Relaxed structures: Ge3Si3N8

One point defect at a time was put into Ge3Si3N8: Si-on-Ge antisite; F interstitial. The perfect cell has 28 atoms. Its lattice was held, and the atoms relaxed.

A neutral Si-on-Ge antisite in Ge3Si3N8 (P-6), 28-atom cell, relaxed in PBE (VASP):
28
Lattice="0 0 6.0293 7.886 0 0 -3.943 6.8295 0" pbc="T T T"
Si 5.423 1.178 0.982
Ge 2.28 1.555 0.982
N 4.017 2.223 0.982
N -1.081 2.299 0.982
Ge 4.186 4.073 0.982
N 2.433 4.743 0.982
N -1.397 6.538 0.982
N 5.454 0.168 2.419
N 1.317 2.035 2.476
Si -0.249 2.809 2.479
N 0.002 4.548 2.478
N 5.05 4.665 2.491
Si 1.618 5.24 2.473
Si -1.38 5.621 2.487
Ge 5.397 1.169 3.996
Ge 2.231 1.557 3.996
N -1.029 2.342 3.996
N 3.923 2.287 3.996
Ge 4.155 4.118 3.996
N 2.417 4.818 3.996
N -1.378 6.543 3.996
N 1.317 2.035 5.516
Si -0.249 2.809 5.514
N 0.002 4.548 5.514
N 5.05 4.665 5.502
Si 1.618 5.24 5.52
Si -1.38 5.621 5.506
N 5.454 0.168 5.574
